Relaxed structures: TaWS2Se2

A uniaxial stress strained TaWS2Se2 along [11-20]. Positive strain is tensile. Indices refer to the conventional cell of the ordered crystal (P-6m2). The atoms and the rest of the lattice relaxed, so that the only stress is the imposed one.

TaWS2Se2 (P-6m2), -0.8% uniaxial strain along [11-20], relaxed in PBE+D3(BJ) (VASP):
{"group": "Amm2", "cell": {"a": 12.423, "b": 3.259, "c": 5.699}, "sites": [["S", "4c", 0.1234, 0, 0.3342], ["Se", "4c", 0.3603, 0, 0.6658], ["Ta", "2b", 0.5, 0, 0.3331], ["W", "2a", 0, 0, 0.667]]}

TaWS2Se2 (P-6m2), +0.8% uniaxial strain along [11-20], relaxed in PBE+D3(BJ) (VASP):
{"group": "Amm2", "cell": {"a": 12.404, "b": 3.311, "c": 5.673}, "sites": [["S", "4c", 0.1231, 0, 0.6677], ["Se", "4c", 0.3606, 0, 0.3322], ["Ta", "2b", 0.5, 0, 0.6663], ["W", "2a", 0, 0, 0.3338]]}

TaWS2Se2 (P-6m2), +1.6% uniaxial strain along [11-20], relaxed in PBE+D3(BJ) (VASP):
{"group": "Amm2", "cell": {"a": 12.392, "b": 3.338, "c": 5.659}, "sites": [["S", "4c", 0.123, 0, 0.6687], ["Se", "4c", 0.3607, 0, 0.3312], ["Ta", "2b", 0.5, 0, 0.666], ["W", "2a", 0, 0, 0.3342]]}

TaWS2Se2 (P-6m2), +1.6% uniaxial strain along [11-20], other dimensions held, relaxed in PBE+D3(BJ) (VASP):
{"group": "Amm2", "cell": {"a": 12.418, "b": 3.338, "c": 5.69}, "sites": [["S", "4c", 0.1226, 0, 0.668], ["Se", "4c", 0.3613, 0, 0.3319], ["Ta", "2b", 0.5, 0, 0.6663], ["W", "2a", 0, 0, 0.3338]]}
